Relaxed structures: ZrTi3O8

One point defect at a time was put into ZrTi3O8: O vacancy (site 2 of 3); O vacancy (site 3 of 3); Ti vacancy (site 2 of 2). The perfect cell has 36 atoms. Its lattice was held, and the atoms relaxed.

A neutral O vacancy (site 2 of 3) in ZrTi3O8 (C222), 36-atom cell, spin-polarized, relaxed in PBE:
35
Lattice="5.4437 0 5.4515 2.7218 -5.009 -5.4515 2.7218 5.009 -5.4515" pbc="T T T"
Ti 3.961 -2.525 -6.781
O 4.002 -0.541 -6.845
O 6.717 0.696 -6.755
O 5.444 -2.167 -5.451
Zr 5.444 -0.169 -5.451
O 2.823 2.875 -5.471
Ti 6.926 -2.525 -4.122
O 6.886 -0.541 -4.058
O 4.171 0.696 -4.148
O 9.483 0.494 -4.009
Ti 3.878 2.574 -3.862
O 4.026 4.562 -3.93
O 5.509 -2.931 -2.784
O 5.477 2.94 -2.824
O 8.166 -2.132 -2.726
Ti 2.71 -0.004 -2.71
Ti 8.166 -0.018 -2.726
O 2.656 2.078 -2.668
O 8.166 2.092 -2.726
O 2.689 -2.069 -2.627
Ti 4.287 -2.435 -1.589
O 4.139 -0.447 -1.521
O 1.393 0.453 -1.408
O 6.848 0.494 -1.443
Ti 6.822 2.493 -1.435
O 6.67 4.495 -1.341
O 8.13 -2.9 0.022
O 5.343 -2.134 0.02
Zr 5.475 -0.025 -0.007
O 5.48 2.109 -0.022
Zr 8.134 4.984 0.007
O 6.939 -0.514 1.341
Ti 6.787 -2.516 1.435
O 4.051 0.453 1.408
Ti 2.734 -0.004 2.71

A neutral O vacancy (site 3 of 3) in ZrTi3O8 (C222), 36-atom cell, spin-polarized, relaxed in PBE:
35
Lattice="5.4437 0 5.4515 2.7218 -5.009 -5.4515 2.7218 5.009 -5.4515" pbc="T T T"
O 6.989 0.71 -7.005
O 4.12 -0.503 -6.933
Ti 4.038 -2.521 -6.817
O 2.722 -2.891 -5.451
Zr 5.46 0.01 -5.498
O 2.722 2.814 -5.451
Zr 2.722 4.971 -5.451
O 5.427 -2.098 -5.393
O 5.401 2.15 -5.446
Ti 6.974 -2.408 -4.239
O 6.906 -0.435 -4.129
O 4.063 0.452 -4.061
O 9.498 0.497 -4.055
Ti 3.971 2.448 -4.024
O 4.079 4.43 -4.026
O 2.824 -2.057 -2.776
O 8.064 -2.057 -2.676
Ti 2.706 -0.008 -2.725
Ti 8.181 -0.008 -2.727
O 2.678 2.055 -2.722
O 8.209 2.055 -2.729
O 5.444 2.852 -2.726
Ti 5.444 4.763 -2.726
O 1.39 0.497 -1.396
O 6.825 0.452 -1.391
Ti 6.916 2.448 -1.428
O 6.808 4.43 -1.426
O 3.981 -0.435 -1.323
Ti 3.913 -2.408 -1.212
O 5.46 -2.098 -0.058
Zr 5.428 0.01 0.046
O 5.487 2.15 -0.006
Ti 6.85 -2.521 1.366
O 6.767 -0.503 1.481
O 3.898 0.71 1.553

A neutral Ti vacancy (site 2 of 2) in ZrTi3O8 (C222), 36-atom cell, spin-polarized, relaxed in PBE:
35
Lattice="5.4437 0 5.4515 2.7218 -5.009 -5.4515 2.7218 5.009 -5.4515" pbc="T T T"
O 4.065 -0.511 -6.881
O 6.805 0.677 -6.866
Ti 4.066 -2.521 -6.814
O 2.722 -2.885 -5.451
O 5.442 -2.128 -5.453
Zr 5.474 0.036 -5.47
O 2.722 2.757 -5.451
Zr 2.722 4.939 -5.451
O 5.425 2.198 -5.369
Ti 6.866 -2.552 -4.134
O 6.891 -0.423 -4.071
O 3.993 0.399 -4.064
O 9.499 0.505 -4.047
Ti 4.014 2.599 -4.048
O 4.056 4.374 -4.011
O 8.173 2.08 -2.759
O 5.444 -2.374 -2.726
O 2.702 -2.096 -2.708
O 8.186 -2.096 -2.744
Ti 2.73 -0.007 -2.729
Ti 8.157 -0.007 -2.723
O 2.714 2.08 -2.692
O 5.444 2.317 -2.726
O 3.997 -0.423 -1.381
O 6.894 0.399 -1.387
O 1.388 0.505 -1.405
Ti 6.873 2.599 -1.404
O 6.832 4.374 -1.441
Ti 4.021 -2.552 -1.318
O 5.462 2.198 -0.082
O 5.446 -2.128 0.001
Zr 5.413 0.036 0.019
Ti 6.821 -2.521 1.363
O 6.823 -0.511 1.429
O 4.082 0.677 1.414
